Relaxed structures: GeSSe

Biaxial strain was applied to GeSSe in the (0001) plane. Positive strain is tensile. The atoms and the rest of the lattice relaxed, so that the only stress is the imposed one.

GeSSe (P-3m1), relaxed in PBE+D3(BJ) (GPAW):
{"group": "P-3m1", "cell": {"a": 3.497, "c": 11.729}, "sites": [["Ge", "1a", 0, 0, 0], ["Ge", "1b", 0, 0, 0.5], ["S", "2d", "1/3", "2/3", 0.6174], ["Se", "2d", "1/3", "2/3", 0.1316]]}

GeSSe (P-3m1), -0.75% biaxial strain in the (0001) plane, relaxed in PBE+D3(BJ) (GPAW):
{"group": "P-3m1", "cell": {"a": 3.471, "c": 11.799}, "sites": [["Ge", "1a", 0, 0, 0], ["Ge", "1b", 0, 0, 0.5], ["S", "2d", "1/3", "2/3", 0.6173], ["Se", "2d", "1/3", "2/3", 0.1315]]}

GeSSe (P-3m1), +0.75% biaxial strain in the (0001) plane, relaxed in PBE+D3(BJ) (GPAW):
{"group": "P-3m1", "cell": {"a": 3.523, "c": 11.649}, "sites": [["Ge", "1a", 0, 0, 0], ["Ge", "1b", 0, 0, 0.5], ["S", "2d", "1/3", "2/3", 0.6176], ["Se", "2d", "1/3", "2/3", 0.1318]]}

GeSSe (P-3m1), +1.5% biaxial strain in the (0001) plane, relaxed in PBE+D3(BJ) (GPAW):
{"group": "P-3m1", "cell": {"a": 3.55, "c": 11.541}, "sites": [["Ge", "1a", 0, 0, 0], ["Ge", "1b", 0, 0, 0.5], ["S", "2d", "1/3", "2/3", 0.618], ["Se", "2d", "1/3", "2/3", 0.1322]]}

GeSSe (P-3m1), +1.5% biaxial strain in the (0001) plane, other dimensions held, relaxed in PBE+D3(BJ) (GPAW):
{"group": "P-3m1", "cell": {"a": 3.55, "c": 11.729}, "sites": [["Ge", "1a", 0, 0, 0], ["Ge", "1b", 0, 0, 0.5], ["S", "2d", "1/3", "2/3", 0.6163], ["Se", "2d", "1/3", "2/3", 0.1304]]}
